Trigonal CuGePAs from first principles

CuGePAs was modelled from ZnGePAs (R3m) by replacing Zn by Cu.

How was it computed?
We optimised the atoms and lattice with plane-wave r2SCAN, keeping the symmetry. For comparison we relaxed it with PBEsol.

Computing times, on virtual CPUs of a shared AMD EPYC server
Method | k-points | One run
r2SCAN | 12×12×12 | 80 s on 1 CPU
PBEsol | 12×12×12 | 60 s on 1 CPU
r2SCAN+SOC | 12×12×12 | 1.7 min on 2 CPUs
HSE06 | 10×10×10 | 60 s on 8 CPUs
One run is the wall time to compute the 4-atom cell from scratch, at fixed geometry with those k-points, plus any analysis of its bands, orbitals and charges, which differs between methods.

The formation energy's elemental references include orthorhombic P. The plasma energy is the unscreened one, from the bands' slopes on the Fermi surface, which was sampled on a fine grid of its own, and not on the k-mesh. It is not the plasmon's energy, which is shifted by transitions between bands. Among metals that have been measured, Drude fits to optical data mostly come within 10% of such values for simple and noble metals. They are up to about 40% lower for transition metals and their compounds, and lower still for strongly correlated ones. The mean over directions is a root mean square, and can be far from the value in any one direction: here the values in the basal plane and along c differ by a factor of up to 1.6. The product ρλ of resistivity and mean free path follows from the Fermi surface alone, which was sampled on a fine grid of its own, and not on the k-mesh. It assumes one mean free path λ for all electrons, and gives neither ρ nor λ by itself. The smaller it is, the less resistivity a thin film's or wire's surfaces add. As a guide to real films it is rough: among metals that have been measured, fits to resistivity against thickness match it for some, and are larger for most, at times tenfold. The mean over directions is a harmonic one, and can be far from the value in any one direction: here the values in the basal plane and along c differ by a factor of up to 2.6.

Where are the atoms?
data_CuGePAs
_symmetry_space_group_name_H-M 'R3m'
_symmetry_Int_Tables_number 160
_cell_length_a 3.774
_cell_length_b 3.774
_cell_length_c 19.351
_cell_angle_alpha 90
_cell_angle_beta 90
_cell_angle_gamma 120
loop_
_atom_site_label
_atom_site_fract_x
_atom_site_fract_y
_atom_site_fract_z
P1 0 0 0.3589
Cu1 0 0 0.9958
Ge1 0 0 0.4774
As1 0 0 0.869

What does the calculation predict?
Property | Method and value
Formation energy (eV/atom) | r2SCAN gives −0.045, PBEsol gives −0.004
Volume per atom (Å³) | r2SCAN gives 19.89, PBEsol gives 19.61
Drude plasma energy (mean over directions), in eV | r2SCAN gives 3.97, PBEsol gives 4.11
Resistivity times mean free path, ρλ (mean over directions), in 10⁻¹⁶ Ω m² | r2SCAN gives 20.1, PBEsol gives 19.0

It has no band gap in r2SCAN, and the states at the Fermi level are mainly P p and Cu d. It has none in HSE06 either.

What is known of its stability?
At 0 K, PBEsol finds no imaginary vibration in a supercell of 256 atoms.